Relaxed structures: GaS

In a sheet of GaS, one S atom in 18 was replaced by As or Bi. All runs used one cell of 36 atoms, in which the atoms and the in-plane lattice relaxed.

As substituting for S in a sheet of GaS, 1 in 18, spin-polarized, relaxed in PBEsol (GPAW):
36
Lattice="10.8489 0 0 -5.4245 9.3955 0 0 0 17.596" pbc="T T F"
S 1.808 7.308 6.446
S 5.424 1.049 6.476
S 9.041 1.049 6.476
S -0.005 4.173 6.476
S 3.621 4.173 6.476
S 7.233 4.176 6.483
S -1.813 7.305 6.476
S 5.429 7.305 6.476
S 1.808 1.044 6.589
Ga 5.426 3.133 7.575
Ga 9.039 3.133 7.575
Ga 1.808 3.173 7.594
Ga -3.616 6.262 7.575
Ga 0.007 6.268 7.551
Ga 3.609 6.268 7.551
Ga -1.773 9.375 7.594
Ga 1.808 9.387 7.551
Ga 5.389 9.375 7.594
Ga -1.805 3.13 10.022
Ga 5.422 3.13 10.022
Ga -3.616 6.267 10.022
Ga 0.005 6.266 9.992
Ga 3.612 6.266 9.992
Ga 1.808 9.39 9.992
Ga 1.808 3.195 10.069
Ga -1.754 9.364 10.069
Ga 5.37 9.364 10.069
As 1.808 1.044 11.124
S 5.473 1.044 11.106
S 8.992 1.044 11.106
S -0.025 4.218 11.106
S 3.641 4.218 11.106
S 7.233 4.176 11.097
S -1.784 7.265 11.106
S 1.808 7.308 11.085
S 5.4 7.265 11.106

Bi substituting for S in a sheet of GaS, 1 in 18, spin-polarized, relaxed in PBEsol (GPAW):
36
Lattice="10.7964 0 0 -5.3982 9.3499 0 0 0 17.596" pbc="T T F"
S 1.799 7.272 6.424
S 1.799 1.039 6.455
S 5.394 1.041 6.465
S 9.001 1.041 6.465
S 0 4.151 6.465
S 3.599 4.151 6.465
S 7.198 4.156 6.455
S -1.803 7.274 6.465
S 5.402 7.274 6.465
Ga 0.01 6.239 7.54
Ga 3.589 6.239 7.54
Ga 1.799 9.339 7.54
Ga 0.006 0.003 7.564
Ga 3.593 0.003 7.564
Ga 1.799 3.11 7.564
Ga 5.403 3.119 7.56
Ga 8.992 3.119 7.56
Ga 7.198 6.228 7.56
Ga 0.026 0.015 10.017
Ga 3.573 0.015 10.017
Ga 1.799 3.087 10.017
Ga 5.403 3.119 10.006
Ga 8.992 3.119 10.006
Ga 0.012 6.24 9.984
Ga 3.587 6.24 9.984
Ga 7.198 6.228 10.006
Ga 1.799 9.336 9.984
S 5.418 1.036 11.089
S 8.977 1.036 11.089
S -0.007 4.174 11.089
S 3.606 4.174 11.089
S 7.198 4.156 11.109
S -1.787 7.257 11.089
S 1.799 7.272 11.104
S 5.385 7.257 11.089
Bi 1.799 1.039 11.842
